Relaxed structures: Fe3S8

One point defect at a time was put into Fe3S8: S vacancy (4-fold site); S vacancy (3-fold site). The perfect cell has 33 atoms. Its lattice was held, and the atoms relaxed.

Fe3S8 (R-3), spin-polarized, relaxed in PBEsol:
{"group": "R-3", "cell": {"a": 7.661, "c": 9.265}, "sites": [["Fe", "9d", 0, 0.5, 0.5], ["S", "6c", 0, 0, 0.1186], ["S", "18f", 0.0167, 0.7462, 0.3669]]}

A neutral S vacancy (4-fold site) in Fe3S8 (R-3), 33-atom cell, spin-polarized, relaxed in PBEsol:
{"group": "P3", "cell": {"a": 7.661, "c": 9.265}, "sites": [["Fe", "3d", 0.1738, 0.3517, 0.1652], ["Fe", "3d", 0.3355, 0.1659, 0.8354], ["Fe", "3d", 0.4988, 0.4986, 0.501], ["S", "1a", 0, 0, 0.9071], ["S", "1b", "1/3", "2/3", 0.2128], ["S", "1b", "1/3", "2/3", 0.4556], ["S", "1c", "2/3", "1/3", 0.548], ["S", "1c", "2/3", "1/3", 0.7861], ["S", "3d", 0.0161, 0.2712, 0.6356], ["S", "3d", 0.0635, 0.4174, 0.9644], ["S", "3d", 0.0739, 0.6846, 0.6984], ["S", "3d", 0.2659, 0.2504, 0.3607], ["S", "3d", 0.3994, 0.0792, 0.2982], ["S", "3d", 0.4103, 0.3477, 0.0318]]}

A neutral S vacancy (3-fold site) in Fe3S8 (R-3), 33-atom cell, spin-polarized, relaxed in PBEsol:
32
Lattice="-7.6607 0 0 3.8303 -6.6343 0 0 0 9.265" pbc="T T T"
S -4.951 -3.912 0.299
S -1.856 -2.321 0.334
S -4.762 -0.425 0.307
S -0.016 0 1.09
Fe 1.854 -5.546 1.414
Fe -0.011 -2.204 1.548
Fe -1.944 -5.526 1.569
S -0.026 -4.412 1.968
S -5.82 -2.157 2.79
S -3.068 -4.154 2.863
S -2.5 -0.256 2.933
S -1.144 -1.774 3.326
S -5.615 -0.139 3.392
S 0.011 -4.414 4.182
Fe 0.034 -6.618 4.625
Fe -1.947 -3.328 4.613
Fe -5.777 -3.251 4.687
S -3.835 -2.194 5.076
S 1.855 -6.54 5.884
S -2.724 -4.984 5.862
S 0.899 -1.789 5.861
S 2.098 -4.531 6.424
S -1.071 -6.101 6.492
S -0.918 -2.646 6.501
S -3.82 -2.202 7.283
Fe -3.817 -4.411 7.732
Fe -5.746 -1.104 7.716
Fe -1.923 -1.089 7.733
S -3.82 -6.631 8.166
S 0.895 -6.236 8.919
S 1.08 -2.742 8.929
S -1.993 -4.309 8.958
